Crystal record: Tm2FeGa6Bi2 (P4/mmm)

The starting structure is that of Sm2CoGa8 (P4/mmm), with Sm replaced by Tm, Co replaced by Fe, and the Ga on one of its sites replaced by Bi.

Method
VASP relaxed the atoms and the lattice in PBE, with PBE PAW potentials (Fe_pv, Ga_d, Tm_3, Bi), a 520 eV cutoff, Gaussian smearing of 0.1 eV and 4×4×2 k-points along the computed cell's own vectors. The spins are collinear and spin–orbit coupling is left out, so no moment has an orbital part. An atom's moment is the part within a sphere round it, so the atoms' moments needn't add up to the cell's. In a test, such moments on V to Ni lay typically 0.2 to 0.4 μB from measured ordered moments. In a test, a search of spin orders like the one below ended with antiparallel spins for three in four known antiferromagnets, and with parallel ones for seven in eight ferromagnets.

Computing times, on virtual CPUs of a shared Intel Xeon server
Method | k-points | Work | Runs | Total CPU time
PBE (VASP) | 4×4×2 | 1 cell of 22 atoms, relaxed | 11 | 15 h
A total includes any relaxation, mostly from another method's geometry, and further runs for band edges, spin states, other properties or references, whose cells and meshes can differ.

The 4f electrons of Tm are frozen in the core, as in Tm³⁺, so no computed moment includes theirs. By Hund's rules the free ion has 7 μB, from spin and orbit together, and a crystal's field can lower that. The PBE formation energy is against the pure elements, each relaxed by the same method, and has no fitted corrections. In a test on known compounds, such values lay typically 0.05 eV per atom from measured enthalpies, and over 0.18 in one case of ten. It doesn't show whether the crystal is stable against other compounds.

Structure
The crystal is tetragonal (P4/mmm). Its 22-atom cell in fractional coordinates:
a, b, c = 6.187, 6.187, 12.069 Å; α, β, γ = 90°, 90°, 90°
Fe 0 0 0
Fe 0.5 0.5 0
Ga 0.75 0.75 0.106
Ga 0.75 0.25 0.106
Ga 0.75 0.75 0.894
Ga 0.75 0.25 0.894
Ga 0.5 0 0.261
Ga 0.5 0 0.739
Ga 0.25 0.25 0.106
Ga 0.25 0.75 0.106
Ga 0.25 0.25 0.894
Ga 0.25 0.75 0.894
Ga 0 0.5 0.261
Ga 0 0.5 0.739
Tm 0 0 0.2731
Tm 0 0 0.7269
Tm 0.5 0.5 0.2731
Tm 0.5 0.5 0.7269
Bi 0.75 0.75 0.5
Bi 0.75 0.25 0.5
Bi 0.25 0.25 0.5
Bi 0.25 0.75 0.5

Spin moments in μB, without the 4f electrons of Tm, in the same order of atoms:
PBE: 1.19 −1.19 0.00 0.00 0.00 0.00 0.00 0.00 0.00 0.00 0.00 0.00 0.00 0.00 0.00 0.00 0.00 0.00 0.00 0.00 0.00 0.00

Results
Net spin moment of the 22-atom cell, without the 4f electrons of Tm: PBE gives 0.00 μB
Formation energy: PBE gives −0.320 eV/atom
Volume: PBE gives 21.00 Å³ per atom

In PBE the state given has antiparallel spins that cancel, and no gap or one of under 0.1 eV. Its spins started with sizes of 3 μB on Fe. The cell was doubled to hold this order. The crystal was first relaxed from a start with parallel spins, and two other patterns of signs were then tried at that geometry. The lower lay 27 meV per atom of Fe below the first state, so it was relaxed in its turn and is the one given. The first had no atom with a moment of 0.1 μB or more, with a net moment of 0.01 μB for this cell. An order that wasn't tried may lie lower. The relaxation kept the symmetry of the atoms and their starting spins. Any distortions of under 0.02 Å were then averaged out.